Relaxed structures: MnFe6Ga

One point defect at a time was put into MnFe6Ga: Fe vacancy (site 1 of 2); He interstitial. The perfect cell has 24 atoms. Its lattice was held, and the atoms relaxed.

A neutral Fe vacancy (site 1 of 2) in MnFe6Ga (P-6m2), 24-atom cell, spin-polarized, relaxed in PBEsol (doubtful):
23
Lattice="4.9914 0 4.0047 -2.4957 4.3227 4.0047 -2.4957 -4.3227 4.0047" pbc="T T T"
Mn -2.481 -4.304 4.023
Fe 1.183 -2.185 4.02
Mn -0.009 -0.022 3.986
Fe 2.49 0.026 4.028
Fe 1.25 2.125 3.988
Fe -1.273 2.153 3.981
Ga -2.454 -1.466 5.896
Fe -1.196 -3.578 5.998
Fe 1.228 -3.583 6.017
Fe 0.006 -1.49 5.993
Fe -3.698 0.74 6.021
Fe -1.274 0.728 5.997
Fe 1.276 0.74 5.999
Fe 3.719 0.735 6.007
Fe -2.491 2.825 6.017
Fe 2.493 2.848 6.015
Ga 0.001 2.881 6.007
Ga 2.538 -1.465 6.118
Fe 1.13 -2.212 8.011
Mn 0.005 -0.003 8.009
Fe -2.508 0.068 7.994
Fe 2.481 0.128 8.007
Fe 1.28 2.177 8.026

A neutral He interstitial in MnFe6Ga (P-6m2), 24-atom cell, spin-polarized, relaxed in PBEsol (doubtful):
{"group": "R3", "cell": {"a": 8.645, "c": 12.014}, "sites": [["Fe", "9b", 0.0002, 0.8115, 0.5038], ["Fe", "9b", 0.0021, 0.8333, 0.8286], ["Fe", "9b", 0.0027, 0.5071, 0.9977], ["Fe", "9b", 0.1596, 0.8261, 0.9947], ["Fe", "9b", 0.1639, 0.8292, 0.664], ["Fe", "9b", 0.164, 0.6686, 0.8252], ["Ga", "9b", 0.0003, 0.3347, 0.8298], ["He", "3a", 0, 0, 0.4385], ["Mn", "3a", 0, 0, 0.3039], ["Mn", "3a", 0, 0, 0.6643], ["Mn", "3a", 0, 0, 0.9954]]}
